Computed properties of Cd3InAlS6 (R3m)

This crystal was modelled from Zn3GaAlO6 (R3m; itself made from Zn3InGaO6 by substitution) by replacing O by S, then replacing Ga by In, then replacing Zn by Cd.

The DFT code relaxed the cell in r2SCAN+D3(BJ), with the DFT code's soft PAW datasets, plane waves to 500 eV, Gaussian smearing of 0.02 eV. A copy was also relaxed with the hybrid HSE06+D3(BJ) and rVV10.

Computing times, on virtual CPUs of a shared AMD EPYC server
Method | k-points | One run
r2SCAN+D3(BJ) | 8×8×8 | 2.8 min on 1 CPU
rVV10 | 8×8×8 | 2 min on 1 CPU
HSE06+D3(BJ) | 4×4×4 | 98 s on 2 CPUs
One run is the wall time to compute the 11-atom cell from scratch, at fixed geometry with those k-points, plus any analysis of its bands, orbitals and charges, which differs between methods. Semilocal runs correct the energies, forces and stresses of HSE06+D3(BJ) for a coarse k-mesh, and a single run's time leaves them out.

A machine-learned potential finds that this structure, once disturbed, distorts and gains at least 14 meV per atom. The formation energy's elemental references include the S8 molecule. HSE06+D3(BJ): In tests on layered crystals, this functional made a layer's own lattice about 1% too small, and put the layers about 3% too close. The HSE06+D3(BJ) k-mesh is coarse, which can put its gap about 0.1 eV off.

The crystal is trigonal (R3m). Its primitive cell in POSCAR format:
Cd3InAlS6
1.0
-3.9266 0 0
1.9633 -3.4005 0
1.9633 1.1335 18.9971
S Al Cd In
6 1 3 1
Direct
0.167 0.0835 0.2505
0.8336 0.9168 0.7504
0.625 0.8125 0.4375
0.4117 0.2058 0.6175
0.6264 0.3132 0.9396
0.3752 0.6876 0.0628
0.9986 0.9993 0.9979
0.4615 0.7308 0.1923
0.5349 0.2674 0.8023
0.2529 0.1265 0.3794
0.7131 0.8566 0.5697

Property | Method and value
Band gap (eV) | r2SCAN+D3(BJ) gives 0.00, HSE06+D3(BJ) gives 0.52, rVV10 gives 0.00
Formation energy (eV/atom) | r2SCAN+D3(BJ) gives −0.819, HSE06+D3(BJ) gives −0.803, rVV10 gives −0.707
Volume per atom (Å³) | r2SCAN+D3(BJ) gives 23.06, HSE06+D3(BJ) gives 22.47, rVV10 gives 24.16
Bulk modulus (GPa) | rVV10 gives 53

It has no band gap in r2SCAN+D3(BJ).

At 0 K, r2SCAN+D3(BJ) finds no imaginary vibration at the zone centre, though the machine-learned potential PET-OMat-S+D3(BJ) finds a vibration that is very soft or unstable.